Relaxed structures: CuInSn

In CuInSn, every Cu atom was replaced by Ni, Pd or Ag. Each began in the structure of CuInSn, and the atoms and the lattice relaxed within its symmetry.

CuInSn (Amm2), unstable to distortion according to a learned potential, relaxed in r2SCAN:
{"group": "Amm2", "cell": {"a": 2.947, "b": 3.392, "c": 12.399}, "sites": [["Cu", "2b", 0.5, 0, 0.6666], ["In", "2a", 0, 0, 0.0269], ["Sn", "2a", 0, 0, 0.3065]]}

AgInSn (Amm2), relaxed in r2SCAN:
{"group": "Amm2", "cell": {"a": 3.007, "b": 3.533, "c": 13.027}, "sites": [["Ag", "2b", 0.5, 0, 0.6653], ["In", "2a", 0, 0, 0.0184], ["Sn", "2a", 0, 0, 0.3163]]}

PdInSn (Amm2), held on the lattice of CuInSn, relaxed in PBEsol:
{"group": "Amm2", "cell": {"a": 2.94, "b": 3.349, "c": 12.333}, "sites": [["In", "2a", 0, 0, 0.0246], ["Pd", "2b", 0.5, 0, 0.6674], ["Sn", "2a", 0, 0, 0.308]]}
